Relaxed structures: SnC

Films of SnC with (110) faces were cut to different thicknesses. Hydrogen caps every broken bond. The in-plane lattice was held at the bulk's, and all atoms relaxed.

The (110) surface of SnC (F-43m), 3.6 Å film, hydrogen-capped, relaxed in r2SCAN (VASP):
8
Lattice="5.0514 0 0 0 3.5719 0 0 0 17.6375" pbc="T T F"
H 4.739 0 6.481
H 1.919 1.786 7.111
Sn 3.775 0 7.918
C 2.561 1.786 8.001
C 0.035 0 9.637
Sn 1.249 1.786 9.72
H 4.445 0 10.527
H 2.213 1.786 11.156

The (110) surface of SnC (F-43m), 5.3 Å film, hydrogen-capped, relaxed in r2SCAN (VASP):
10
Lattice="5.0514 0 0 0 3.5719 0 0 0 19.4173" pbc="T T F"
H 4.77 0 6.517
H 1.929 1.786 7.075
Sn 3.771 0 7.932
C 2.549 1.786 7.981
C 5.029 0 9.709
Sn 1.234 1.786 9.709
C 2.549 1.786 11.436
Sn 3.771 0 11.485
H 1.929 1.786 12.342
H 4.77 0 12.9

The (110) surface of SnC (F-43m), 7.1 Å film, hydrogen-capped, relaxed in r2SCAN (VASP):
12
Lattice="5.0514 0 0 0 3.5719 0 0 0 21.1972" pbc="T T F"
H 4.765 0 6.499
H 1.927 1.786 7.084
Sn 3.779 0 7.924
C 2.558 1.786 7.983
C 5.035 0 9.7
Sn 1.244 1.786 9.714
Sn 3.77 0 11.483
C 2.509 1.786 11.497
C 0.033 0 13.214
Sn 1.253 1.786 13.273
H 4.453 0 14.113
H 2.239 1.786 14.698

The (110) surface of SnC (F-43m), 8.9 Å film, hydrogen-capped, relaxed in r2SCAN (VASP):
14
Lattice="5.0514 0 0 0 3.5719 0 0 0 22.977" pbc="T T F"
H 4.773 0 6.504
H 1.931 1.786 7.074
Sn 3.779 0 7.924
C 2.559 1.786 7.975
C 5.037 0 9.701
Sn 1.246 1.786 9.707
Sn 3.772 0 11.488
C 2.508 1.786 11.488
C 5.037 0 13.276
Sn 1.246 1.786 13.269
C 2.559 1.786 15.002
Sn 3.779 0 15.053
H 1.931 1.786 15.903
H 4.773 0 16.473
